Crystal record: Hf2VN3 (P2/m)

The starting structure is that of HfN (Fm-3m), with 1/3 of the Hf replaced by V in one ordered arrangement.

We optimised the atoms and lattice with plane-wave PBEsol in VASP, keeping the symmetry. For comparison we relaxed it with the machine-learned potential MACE-MPA-0.

Computing times, on virtual CPUs of a shared Intel Xeon server
Method | k-points | One run
PBEsol (VASP) | 6×11×4 | 4 min on 8 CPUs
MACE-MPA-0 | n/a | under 1 s on 1 CPU
One run is the wall time to compute the 12-atom cell from scratch, at fixed geometry with those k-points, plus any analysis of its bands, orbitals and charges, which differs between methods.

A machine-learned potential finds that this structure, once disturbed, distorts and gains at least 6 meV per atom. The density of states is a broadened average over interpolated bands, and can be 20% or more from the value at the Fermi level itself. The spins were started parallel, and another order may lie lower.

Monoclinic, P2/m (No. 10), with a = 5.402 Å, b = 3.108 Å, c = 7.576 Å, β = 90.0°
N 1c (0, 0, 1/2), 1h (1/2, 1/2, 1/2), 2m (0.334, 0, 0.169), 2n (0.167, 1/2, 0.828)
V 2m (0.665, 0, 0.324)
Hf 2n (0.176, 1/2, 0.344), 1e (1/2, 1/2, 0), 1a (0, 0, 0)

Formation energy (eV/atom): PBEsol gives −1.680, MACE-MPA-0 gives −1.544
Spin moment per atom (μB): PBEsol gives 0.22
Volume per atom (Å³): PBEsol gives 10.60, MACE-MPA-0 gives 10.93
Bulk modulus (GPa): MACE-MPA-0 gives 240
Density of states within 0.4 eV of E_F (states/eV per atom): PBEsol gives 0.43

It has no band gap in PBEsol, and the states at the Fermi level are mainly V d.

At 0 K, MACE-MPA-0 finds no imaginary vibration in a supercell of 48 atoms.